Relaxed structures: TmHg

Films of TmHg with (110) faces were cut to different thicknesses. Each has the bulk's composition, and bare surfaces. The in-plane lattice was held at the bulk's, and all atoms relaxed.

TmHg (Pm-3m), spin-polarized, relaxed in PBEsol:
{"group": "Pm-3m", "cell": {"a": 3.667}, "sites": [["Hg", "1b", 0.5, 0.5, 0.5], ["Tm", "1a", 0, 0, 0]]}

TmHg (Pm-3m), spin-polarized, relaxed in r2SCAN:
{"group": "Pm-3m", "cell": {"a": 3.692}, "sites": [["Hg", "1b", 0.5, 0.5, 0.5], ["Tm", "1a", 0, 0, 0]]}

The (110) surface of TmHg (Pm-3m), 5.2 Å film, spin-polarized, relaxed in PBEsol:
4
Lattice="3.6668 0 0 0 5.1856 0 0 0 15.5928" pbc="T T F"
Tm 0 2.593 6.524
Hg 1.833 0 6.59
Hg 1.833 2.593 9.002
Tm 0 0 9.068

The (110) surface of TmHg (Pm-3m), 5.2 Å film, spin-polarized, relaxed in r2SCAN:
4
Lattice="3.6922 0 0 0 5.2215 0 0 0 15.5928" pbc="T T F"
Tm 0 2.611 6.519
Hg 1.846 0 6.576
Hg 1.846 2.611 9.017
Tm 0 0 9.074

The (110) surface of TmHg (Pm-3m), 7.8 Å film, spin-polarized, relaxed in PBEsol:
6
Lattice="3.6668 0 0 0 5.1856 0 0 0 18.1856" pbc="T T F"
Tm 0 2.593 6.507
Hg 1.833 0 6.585
Tm 0 0 9.093
Hg 1.833 2.593 9.093
Hg 1.833 0 11.6
Tm 0 2.593 11.679

The (110) surface of TmHg (Pm-3m), 10.4 Å film, spin-polarized, relaxed in PBEsol:
8
Lattice="3.6668 0 0 0 5.1856 0 0 0 20.7784" pbc="T T F"
Tm 0 2.593 6.494
Hg 1.833 0 6.585
Hg 1.833 2.593 9.045
Tm 0 0 9.108
Hg 1.833 0 11.733
Tm 0 2.593 11.671
Hg 1.833 2.593 14.194
Tm 0 0 14.285
